Relaxed structures: TaWCo4

The amount of Fe in TaWCo4 was varied, by putting it in place of one Co atom (site 3 of 3) in cells of 36 and 12 atoms. In each cell the atoms and the lattice relaxed.

Fe substituting for Co (site 3 of 3) in TaWCo4 (P-6m2), 4.17% Fe, spin-polarized, relaxed in PBEsol (VASP):
{"group": "P31m", "cell": {"a": 8.071, "c": 7.593}, "sites": [["Co", "1a", 0, 0, 0.2478], ["Co", "2b", "1/3", "2/3", 0.2487], ["Co", "2b", "1/3", "2/3", 0.7515], ["Co", "3c", 0, 0.1688, 0.9973], ["Co", "3c", 0, 0.8327, 0.5004], ["Co", "6d", 0.1646, 0.4976, 0.0006], ["Co", "6d", 0.1661, 0.6669, 0.5], ["Fe", "1a", 0, 0, 0.7514], ["Ta", "3c", 0, 0.6634, 0.8115], ["Ta", "3c", 0, 0.667, 0.1878], ["W", "3c", 0, 0.3327, 0.6785], ["W", "3c", 0, 0.3332, 0.3236]]}

Fe substituting for Co (site 3 of 3) in TaWCo4 (P-6m2), 12.5% Fe, spin-polarized, relaxed in PBEsol (VASP):
12
Lattice="4.6655 0 0 -2.3328 4.0405 0 0 0 7.5872" pbc="T T T"
Co 1.183 0.683 0.01
Co 3.482 0.683 0.01
Co 2.333 2.674 0.01
Ta 0 2.694 1.433
Fe 0 0 1.885
W 2.333 1.347 2.433
Co 0 1.353 3.789
Co -1.161 3.364 3.789
Co 1.161 3.364 3.789
W 2.333 1.347 5.123
Co 0 0 5.704
Ta 0 2.694 6.165
